Relaxed structures: NaBC

In NaBC, every Na atom was replaced by Li, K or Cs. Each began in the structure of NaBC, and the atoms and the lattice relaxed within its symmetry.

NaBC (P-6m2), relaxed in LDA (Quantum ESPRESSO):
{"group": "P-6m2", "cell": {"a": 2.783, "c": 4.096}, "sites": [["B", "1b", 0, 0, 0.5], ["C", "1d", "1/3", "2/3", 0.5], ["Na", "1e", "2/3", "1/3", 0]]}

LiBC (P-6m2), relaxed in PBEsol (VASP):
{"group": "P-6m2", "cell": {"a": 2.739, "c": 3.509}, "sites": [["B", "1b", 0, 0, 0.5], ["C", "1d", "1/3", "2/3", 0.5], ["Li", "1e", "2/3", "1/3", 0]]}

LiBC (P-6m2), relaxed in LDA (Quantum ESPRESSO):
{"group": "P-6m2", "cell": {"a": 2.716, "c": 3.448}, "sites": [["B", "1b", 0, 0, 0.5], ["C", "1d", "1/3", "2/3", 0.5], ["Li", "1e", "2/3", "1/3", 0]]}

KBC (P-6m2), relaxed in PBEsol (VASP):
{"group": "P-6m2", "cell": {"a": 2.851, "c": 4.847}, "sites": [["B", "1b", 0, 0, 0.5], ["C", "1d", "1/3", "2/3", 0.5], ["K", "1e", "2/3", "1/3", 0]]}

KBC (P-6m2), relaxed in LDA (Quantum ESPRESSO):
{"group": "P-6m2", "cell": {"a": 2.816, "c": 4.773}, "sites": [["B", "1b", 0, 0, 0.5], ["C", "1d", "1/3", "2/3", 0.5], ["K", "1e", "2/3", "1/3", 0]]}

KBC (P-6m2), relaxed in r2SCAN (GPAW):
{"group": "P-6m2", "cell": {"a": 2.851, "c": 4.888}, "sites": [["B", "1b", 0, 0, 0.5], ["C", "1d", "1/3", "2/3", 0.5], ["K", "1e", "2/3", "1/3", 0]]}

CsBC (P-6m2), unstable to distortion according to a learned potential, relaxed in PBEsol (VASP):
{"group": "P-6m2", "cell": {"a": 3.04, "c": 5.468}, "sites": [["B", "1b", 0, 0, 0.5], ["C", "1d", "1/3", "2/3", 0.5], ["Cs", "1e", "2/3", "1/3", 0]]}

CsBC (P-6m2), unstable to distortion according to a learned potential, relaxed in LDA (Quantum ESPRESSO):
{"group": "P-6m2", "cell": {"a": 3.002, "c": 5.392}, "sites": [["B", "1b", 0, 0, 0.5], ["C", "1d", "1/3", "2/3", 0.5], ["Cs", "1e", "2/3", "1/3", 0]]}

CsBC (P-6m2), unstable to distortion according to a learned potential, relaxed in r2SCAN (GPAW):
{"group": "P-6m2", "cell": {"a": 3.069, "c": 5.569}, "sites": [["B", "1b", 0, 0, 0.5], ["C", "1d", "1/3", "2/3", 0.5], ["Cs", "1e", "2/3", "1/3", 0]]}
